Relaxed structures: AlInGa2S4Se2

A uniaxial stress strained AlInGa2S4Se2 along [010]. Positive strain is tensile. Indices refer to the conventional cell of the ordered crystal (P1). The atoms and the rest of the lattice relaxed, so that the only stress is the imposed one.

AlInGa2S4Se2 (P1), relaxed in PBEsol:
10
Lattice="-6.583 -0.0014 -0.0003 2.3511 -1.5945 5.9169 -3.297 5.5903 1.4571" pbc="T T T"
S -6.496 1.28 2.727
S -3.185 3.001 3.33
Ga -2.141 0.919 3.408
Se -6.53 4.892 3.584
Al -5.387 2.898 3.951
Se 1.053 -1.158 5.093
S -2.044 0.366 5.672
S -5.187 2.406 6.176
Ga -4.258 0.293 6.38
In -1.001 2.285 6.902

AlInGa2S4Se2 (P1), +0.8% uniaxial strain along [010], relaxed in HSE06:
10
Lattice="-6.7383 0.0073 -0.0342 2.4389 -1.6205 5.9989 -3.3747 5.679 1.4584" pbc="T T T"
S -6.687 1.396 2.726
S -3.306 2.989 3.306
Ga -2.169 0.944 3.446
Se -6.588 4.966 3.634
Al -5.494 2.945 3.971
Se 1.188 -1.2 5.197
S -2.106 0.457 5.724
S -5.331 2.383 6.176
Ga -4.318 0.303 6.437
In -0.977 2.315 6.988

AlInGa2S4Se2 (P1), +0.8% uniaxial strain along [010], relaxed in PBEsol:
10
Lattice="-6.6355 -0.0011 -0.0133 2.3815 -1.5951 5.913 -3.3207 5.5774 1.4444" pbc="T T T"
S -6.553 1.276 2.713
S -3.216 2.99 3.32
Ga -2.151 0.917 3.401
Se -6.553 4.881 3.549
Al -5.422 2.884 3.934
Se 1.094 -1.155 5.073
S -2.06 0.362 5.663
S -5.228 2.397 6.159
Ga -4.28 0.292 6.364
In -0.996 2.271 6.889

AlInGa2S4Se2 (P1), +0.8% uniaxial strain along [010], relaxed in r2SCAN:
10
Lattice="-6.7073 0.0025 -0.0205 2.4145 -1.6185 5.9773 -3.3581 5.6504 1.4542" pbc="T T T"
S -6.649 1.359 2.727
S -3.28 2.984 3.316
Ga -2.166 0.931 3.436
Se -6.579 4.938 3.62
Al -5.474 2.923 3.967
Se 1.15 -1.189 5.167
S -2.101 0.422 5.71
S -5.304 2.38 6.177
Ga -4.314 0.293 6.423
In -0.99 2.299 6.966

AlInGa2S4Se2 (P1), +1.6% uniaxial strain along [010], relaxed in HSE06:
10
Lattice="-6.7918 0.0061 -0.0469 2.4687 -1.6227 5.9934 -3.3978 5.6689 1.4446" pbc="T T T"
S -6.744 1.392 2.712
S -3.337 2.975 3.295
Ga -2.18 0.941 3.437
Se -6.609 4.957 3.596
Al -5.53 2.931 3.953
Se 1.229 -1.198 5.175
S -2.123 0.453 5.714
S -5.374 2.372 6.158
Ga -4.341 0.301 6.419
In -0.973 2.301 6.974

AlInGa2S4Se2 (P1), +1.6% uniaxial strain along [010], relaxed in PBEsol:
10
Lattice="-6.6882 -0.0052 -0.0271 2.4115 -1.5993 5.9062 -3.3407 5.566 1.4267" pbc="T T T"
S -6.608 1.266 2.695
S -3.245 2.972 3.309
Ga -2.159 0.91 3.39
Se -6.566 4.868 3.501
Al -5.457 2.864 3.913
Se 1.139 -1.15 5.044
S -2.076 0.354 5.65
S -5.271 2.383 6.139
Ga -4.303 0.285 6.343
In -0.993 2.256 6.874

AlInGa2S4Se2 (P1), +1.6% uniaxial strain along [010], relaxed in r2SCAN:
10
Lattice="-6.7605 0.0034 -0.0337 2.4452 -1.6188 5.9742 -3.3827 5.6385 1.4425" pbc="T T T"
S -6.706 1.356 2.713
S -3.311 2.973 3.306
Ga -2.176 0.93 3.429
Se -6.605 4.928 3.588
Al -5.51 2.911 3.95
Se 1.19 -1.186 5.152
S -2.117 0.419 5.702
S -5.345 2.373 6.161
Ga -4.337 0.294 6.408
In -0.983 2.287 6.953

AlInGa2S4Se2 (P1), +2.4% uniaxial strain along [010], relaxed in HSE06:
10
Lattice="-6.8453 0.0055 -0.0602 2.4998 -1.6259 5.9896 -3.4208 5.6609 1.4303" pbc="T T T"
S -6.801 1.39 2.696
S -3.368 2.962 3.284
Ga -2.189 0.938 3.428
Se -6.63 4.948 3.56
Al -5.566 2.917 3.934
Se 1.272 -1.197 5.156
S -2.14 0.451 5.704
S -5.416 2.362 6.139
Ga -4.363 0.299 6.402
In -0.967 2.289 6.961

AlInGa2S4Se2 (P1), +2.4% uniaxial strain along [010], relaxed in PBEsol:
10
Lattice="-6.7408 -0.009 -0.0386 2.4402 -1.6028 5.8977 -3.3611 5.5563 1.411" pbc="T T T"
S -6.665 1.259 2.68
S -3.276 2.957 3.298
Ga -2.168 0.904 3.38
Se -6.58 4.858 3.457
Al -5.492 2.848 3.894
Se 1.181 -1.148 5.015
S -2.094 0.347 5.638
S -5.314 2.369 6.12
Ga -4.326 0.279 6.322
In -0.99 2.242 6.858

AlInGa2S4Se2 (P1), +2.4% uniaxial strain along [010], relaxed in r2SCAN:
10
Lattice="-6.8138 0.0029 -0.0465 2.4759 -1.6208 5.9696 -3.4058 5.6284 1.429" pbc="T T T"
S -6.763 1.353 2.699
S -3.342 2.96 3.295
Ga -2.186 0.927 3.42
Se -6.627 4.918 3.554
Al -5.545 2.897 3.931
Se 1.23 -1.184 5.133
S -2.134 0.415 5.691
S -5.386 2.363 6.143
Ga -4.359 0.292 6.391
In -0.978 2.275 6.939

AlInGa2S4Se2 (P1), +2.4% uniaxial strain along [010], other dimensions held, relaxed in HSE06:
10
Lattice="-6.8452 0.0065 -0.0221 2.4657 -1.6204 6.0029 -3.4303 5.6914 1.4698" pbc="T T T"
S -6.826 1.421 2.754
S -3.392 2.979 3.32
Ga -2.213 0.953 3.466
Se -6.651 4.986 3.635
Al -5.589 2.948 3.989
Se 1.247 -1.201 5.18
S -2.174 0.474 5.748
S -5.451 2.373 6.195
Ga -4.399 0.309 6.461
In -0.998 2.312 7.005

AlInGa2S4Se2 (P1), +2.4% uniaxial strain along [010], other dimensions held, relaxed in PBEsol:
10
Lattice="-6.7408 -0.0014 -0.0001 2.4074 -1.5947 5.9165 -3.3762 5.5906 1.4569" pbc="T T T"
S -6.692 1.3 2.743
S -3.302 2.98 3.338
Ga -2.195 0.925 3.423
Se -6.61 4.904 3.545
Al -5.517 2.889 3.955
Se 1.156 -1.152 5.047
S -2.129 0.377 5.689
S -5.349 2.389 6.182
Ga -4.362 0.297 6.389
In -1.021 2.271 6.91

AlInGa2S4Se2 (P1), +2.4% uniaxial strain along [010], other dimensions held, relaxed in r2SCAN:
10
Lattice="-6.8137 0.0033 -0.0063 2.4399 -1.616 5.9804 -3.4152 5.6621 1.4691" pbc="T T T"
S -6.788 1.384 2.758
S -3.367 2.977 3.332
Ga -2.211 0.942 3.457
Se -6.649 4.959 3.628
Al -5.569 2.929 3.987
Se 1.205 -1.188 5.153
S -2.169 0.439 5.736
S -5.423 2.376 6.199
Ga -4.396 0.302 6.449
In -1.011 2.3 6.982
